Ca2ZrTiO6 (P4/mmm)

Ca2ZrTiO6 was modelled from Ba2ZrTiO6 (P4/mmm; itself made from BaZrO3 by substitution) by replacing Ba by Ca.

Method
PBEsol: plane-wave DFT (our DFT code), gave the structure
PBE0: hybrid DFT (our DFT code), at the PBEsol geometry
MACE-MPA-0: machine-learned potential, relaxed for itself
mBJ: DFT with a model potential (VASP), at the PBEsol geometry

Computing times, on virtual CPUs of a shared Intel Xeon (Granite Rapids) server
Method | k-points | One run
PBEsol (our DFT code) | 4×4×6 | 11 s on 1 CPU
mBJ (VASP) | 4×4×6 | not given
PBE0 (our DFT code) | 2×2×3 | 52 s on 1 CPU
MACE-MPA-0 | n/a | under 1 s on 1 CPU
One run is the wall time to compute the 10-atom cell from scratch, at fixed geometry with those k-points, plus any analysis of its bands, orbitals and charges, which differs between methods.

A machine-learned potential finds that this structure, once disturbed, distorts and gains at least 109 meV per atom.

Structure
The crystal is tetragonal, P4/mmm (No. 123), with a = 5.602 Å, c = 3.998 Å. Its sites are O 1a (0, 0, 0), 4k (0.242, 0.242, 1/2), 1c (1/2, 1/2, 0); Ti 1b (0, 0, 1/2); Zr 1d (1/2, 1/2, 1/2); Ca 2f (0, 1/2, 0). Zr has 6 O at 2.00 to 2.04 Å; Ti has 6 O at 1.92 to 2.00 Å.

Properties
Property | Method and value
Band gap (eV) | PBEsol gives 2.41, PBE0 gives 4.74, mBJ gives 3.44
Formation energy (eV/atom) | PBEsol gives −3.164, MACE-MPA-0 gives −3.203
Volume per atom (Å³) | PBEsol gives 12.54, MACE-MPA-0 gives 13.07
Bulk modulus (GPa) | PBEsol gives 177, MACE-MPA-0 gives 169
Harmonic-mean electron mass (m_e) | PBEsol gives 0.576
Shear modulus (GPa) | PBEsol gives 96, MACE-MPA-0 gives 86
Highest TO phonon at Γ (cm⁻¹) | PBEsol gives 858, MACE-MPA-0 gives 829

In PBEsol the gap is indirect; the valence edge is mainly O p; the conduction edge is mainly Ti d and Zr d.

Stability
At 0 K, PBEsol finds it unstable, with imaginary vibration at the zone centre (down to 243i cm⁻¹).